Tetragonal Y6CuAuAl4 from first principles

This crystal was modelled from Sc3CuAl2 (P4/mmm) by replacing 50% of the Cu by Au in an ordered pattern, then replacing Sc by Y.

The geometry is from r2SCAN (our DFT code, 500 eV cutoff) under symmetry constraints. Single-point runs followed with TASK (VASP). Values from the hybrid HSEsol (our DFT code) and PBEsol (our DFT code) follow a separate relaxation.

Computing times, on virtual CPUs of a shared AMD EPYC server
Method | k-points | One run
r2SCAN (our DFT code) | 7×7×7 | 82 s on 1 CPU
PBEsol (our DFT code) | 7×7×7 | 40 s on 1 CPU
TASK (VASP) | 7×7×7 | not given
r2SCAN+rVV10 (our DFT code) | 7×7×7 | 57 s on 1 CPU
HSEsol (our DFT code) | 7×7×7 | 40 s on 16 CPUs
One run is the wall time to compute the 12-atom cell from scratch, at fixed geometry with those k-points, plus any analysis of its bands, orbitals and charges, which differs between methods.

HSEsol tends to make a metal's bands too wide and its moments too large, so a GGA is often nearer to measurement. HSEsol is HSE06's screened hybrid on PBEsol in place of PBE. TASK is a meta-GGA for band gaps, whose exchange depends strongly on the kinetic energy density, with LDA correlation. The density of states is a broadened average over interpolated bands, and can be 20% or more from the value at the Fermi level itself.

The crystal is tetragonal (I4/mmm). Its primitive cell in POSCAR format:
Y6CuAuAl4
1.0
-3.4978 3.4978 0
-3.4978 -3.4978 0
3.4978 0 11.3365
Al Y Au Cu
4 6 1 1
Direct
0.0855 0.5855 0.1711
0.5865 0.0865 0.1729
0.4145 0.9145 0.8289
0.9135 0.4135 0.8271
0 0 0
0.5 0.5 0
0.1715 0.1715 0.3429
0.6715 0.6715 0.3429
0.3285 0.3285 0.6571
0.8285 0.8285 0.6571
0.25 0.75 0.5
0.75 0.25 0.5

At 0 K, PBEsol finds no imaginary vibration at the zone centre.

Property | r2SCAN | HSEsol | PBEsol | TASK
Formation energy (eV/atom) | −0.494 | n/a | −0.459 | n/a
Volume per atom (Å³) | 23.12 | 22.58 | 22.37 | n/a
Bulk modulus (GPa) | 70 | n/a | 71 | n/a
Density of states within 0.4 eV of E_F (states/eV per atom) | 0.55 | 0.46 | 0.64 | 0.44
Shear modulus (GPa) | 34 | n/a | 32 | n/a
Debye temperature from elasticity (K) | 294 | n/a | 281 | n/a

It has no band gap in r2SCAN, and the states at the Fermi level are mainly Y d. It has none in HSEsol either. The machine-learned potential PET-OMat-S has no result, as it relaxes the parent to another structure.